Relaxed structures: SnGeSb2

The amount of Se in SnGeSb2 was varied, by putting it in place of one Sb atom (next to 1 Ge and 3 Sn) in cells of 32, 16 and 8 atoms. In each cell the atoms and the lattice relaxed.

Se substituting for Sb (next to 1 Ge and 3 Sn) in SnGeSb2 (R3m), 6.25% Se, relaxed in PBEsol (VASP):
{"group": "R3m", "cell": {"a": 9.693, "c": 36.705}, "sites": [["Ge", "3a", 0, 0, 0.4867], ["Ge", "3a", 0, 0, 0.997], ["Ge", "9b", 0.0001, 0.5, 0.487], ["Ge", "9b", 0.1671, 0.3343, 0.3208], ["Sb", "3a", 0, 0, 0.3279], ["Sb", "3a", 0, 0, 0.5615], ["Sb", "3a", 0, 0, 0.8269], ["Sb", "9b", 0.0015, 0.5007, 0.8246], ["Sb", "9b", 0.1671, 0.3342, 0.8938], ["Sb", "9b", 0.1673, 0.3346, 0.6605], ["Sb", "9b", 0.1677, 0.3355, 0.3945], ["Se", "3a", 0, 0, 0.0669], ["Sn", "3a", 0, 0, 0.2505], ["Sn", "3a", 0, 0, 0.7496], ["Sn", "9b", 0.0044, 0.5022, 0.7468], ["Sn", "9b", 0.168, 0.336, 0.583]]}

Se substituting for Sb (next to 1 Ge and 3 Sn) in SnGeSb2 (R3m), 12.5% Se, relaxed in PBEsol (VASP):
{"group": "R3m", "cell": {"a": 9.685, "c": 18.241}, "sites": [["Ge", "3a", 0, 0, 0.0041], ["Ge", "9b", 0.1671, 0.3341, 0.3622], ["Sb", "3a", 0, 0, 0.3453], ["Sb", "9b", 0.1673, 0.3347, 0.6816], ["Sb", "9b", 0.1678, 0.3355, 0.2141], ["Se", "3a", 0, 0, 0.8613], ["Sn", "3a", 0, 0, 0.5008], ["Sn", "9b", 0.0001, 0.5001, 0.5049]]}

Se substituting for Sb (next to 1 Ge and 3 Sn) in SnGeSb2 (R3m), 25% Se, relaxed in PBEsol (VASP):
8
Lattice="4.8761 0 0 -2.4381 4.2228 0 -2.4381 -1.4076 11.6181" pbc="T T T"
Ge 0 0 0.006
Sn 0 2.815 2.426
Se 0 0 2.52
Ge 2.438 1.408 5.19
Sb 0 2.815 5.365
Sb -2.438 1.408 7.891
Sn 0 0 8.659
Sb 0 0 11.511
